Relaxed structures: SrGaSnH

A uniaxial stress strained SrGaSnH along [0001]. Positive strain is tensile. The atoms and the rest of the lattice relaxed, so that the only stress is the imposed one.

SrGaSnH (P3m1), relaxed in r2SCAN (VASP):
{"group": "P3m1", "cell": {"a": 4.449, "c": 5.164}, "sites": [["Ga", "1a", 0, 0, 0.5992], ["H", "1a", 0, 0, 0.9318], ["Sn", "1c", "2/3", "1/3", 0.4557], ["Sr", "1b", "1/3", "2/3", 0.0026]]}

SrGaSnH (P3m1), relaxed in PBE+D3 (SIESTA):
{"group": "P3m1", "cell": {"a": 4.479, "c": 5.108}, "sites": [["Ga", "1a", 0, 0, 0.6008], ["H", "1a", 0, 0, 0.944], ["Sn", "1c", "2/3", "1/3", 0.4466], ["Sr", "1b", "1/3", "2/3", 0.998]]}

SrGaSnH (P3m1), +1.5% uniaxial strain along [0001], relaxed in r2SCAN (VASP):
{"group": "P3m1", "cell": {"a": 4.441, "c": 5.241}, "sites": [["Ga", "1a", 0, 0, 0.6003], ["H", "1a", 0, 0, 0.9293], ["Sn", "1c", "2/3", "1/3", 0.4572], ["Sr", "1b", "1/3", "2/3", 0.0025]]}

SrGaSnH (P3m1), +1.5% uniaxial strain along [0001], relaxed in PBEsol (Quantum ESPRESSO):
{"group": "P3m1", "cell": {"a": 4.417, "c": 5.093}, "sites": [["Ga", "1a", 0, 0, 0.5992], ["H", "1a", 0, 0, 0.9402], ["Sn", "1c", "2/3", "1/3", 0.4512], ["Sr", "1b", "1/3", "2/3", 0.9986]]}

SrGaSnH (P3m1), +1.5% uniaxial strain along [0001], relaxed in PBE+D3 (SIESTA):
{"group": "P3m1", "cell": {"a": 4.471, "c": 5.184}, "sites": [["Ga", "1a", 0, 0, 0.6017], ["H", "1a", 0, 0, 0.9411], ["Sn", "1c", "2/3", "1/3", 0.4483], ["Sr", "1b", "1/3", "2/3", 0.9982]]}

SrGaSnH (P3m1), +3% uniaxial strain along [0001], relaxed in r2SCAN (VASP):
{"group": "P3m1", "cell": {"a": 4.433, "c": 5.319}, "sites": [["Ga", "1a", 0, 0, 0.6015], ["H", "1a", 0, 0, 0.927], ["Sn", "1c", "2/3", "1/3", 0.4587], ["Sr", "1b", "1/3", "2/3", 0.0021]]}

SrGaSnH (P3m1), +3% uniaxial strain along [0001], relaxed in PBEsol (Quantum ESPRESSO):
{"group": "P3m1", "cell": {"a": 4.409, "c": 5.168}, "sites": [["Ga", "1a", 0, 0, 0.6004], ["H", "1a", 0, 0, 0.9375], ["Sn", "1c", "2/3", "1/3", 0.4528], ["Sr", "1b", "1/3", "2/3", 0.9986]]}

SrGaSnH (P3m1), +3% uniaxial strain along [0001], relaxed in PBE+D3 (SIESTA):
{"group": "P3m1", "cell": {"a": 4.463, "c": 5.261}, "sites": [["Ga", "1a", 0, 0, 0.6022], ["H", "1a", 0, 0, 0.938], ["Sn", "1c", "2/3", "1/3", 0.45], ["Sr", "1b", "1/3", "2/3", 0.9991]]}

SrGaSnH (P3m1), +4.5% uniaxial strain along [0001], relaxed in r2SCAN (VASP):
{"group": "P3m1", "cell": {"a": 4.426, "c": 5.396}, "sites": [["Ga", "1a", 0, 0, 0.6024], ["H", "1a", 0, 0, 0.9247], ["Sn", "1c", "2/3", "1/3", 0.4603], ["Sr", "1b", "1/3", "2/3", 0.0019]]}

SrGaSnH (P3m1), +4.5% uniaxial strain along [0001], relaxed in PBEsol (Quantum ESPRESSO):
{"group": "P3m1", "cell": {"a": 4.401, "c": 5.243}, "sites": [["Ga", "1a", 0, 0, 0.6016], ["H", "1a", 0, 0, 0.9348], ["Sn", "1c", "2/3", "1/3", 0.4545], ["Sr", "1b", "1/3", "2/3", 0.9984]]}

SrGaSnH (P3m1), +4.5% uniaxial strain along [0001], relaxed in PBE+D3 (SIESTA):
{"group": "P3m1", "cell": {"a": 4.456, "c": 5.337}, "sites": [["Ga", "1a", 0, 0, 0.6029], ["H", "1a", 0, 0, 0.9354], ["Sn", "1c", "2/3", "1/3", 0.4515], ["Sr", "1b", "1/3", "2/3", 0.9995]]}

SrGaSnH (P3m1), +4.5% uniaxial strain along [0001], other dimensions held, relaxed in r2SCAN (VASP):
{"group": "P3m1", "cell": {"a": 4.449, "c": 5.396}, "sites": [["Ga", "1a", 0, 0, 0.6022], ["H", "1a", 0, 0, 0.9245], ["Sn", "1c", "2/3", "1/3", 0.4607], ["Sr", "1b", "1/3", "2/3", 0.0019]]}

SrGaSnH (P3m1), +4.5% uniaxial strain along [0001], other dimensions held, relaxed in PBEsol (Quantum ESPRESSO):
{"group": "P3m1", "cell": {"a": 4.426, "c": 5.243}, "sites": [["Ga", "1a", 0, 0, 0.6013], ["H", "1a", 0, 0, 0.9346], ["Sn", "1c", "2/3", "1/3", 0.4549], ["Sr", "1b", "1/3", "2/3", 0.9985]]}

SrGaSnH (P3m1), +4.5% uniaxial strain along [0001], other dimensions held, relaxed in PBE+D3 (SIESTA):
{"group": "P3m1", "cell": {"a": 4.479, "c": 5.337}, "sites": [["Ga", "1a", 0, 0, 0.6026], ["H", "1a", 0, 0, 0.9353], ["Sn", "1c", "2/3", "1/3", 0.4519], ["Sr", "1b", "1/3", "2/3", 0.9995]]}
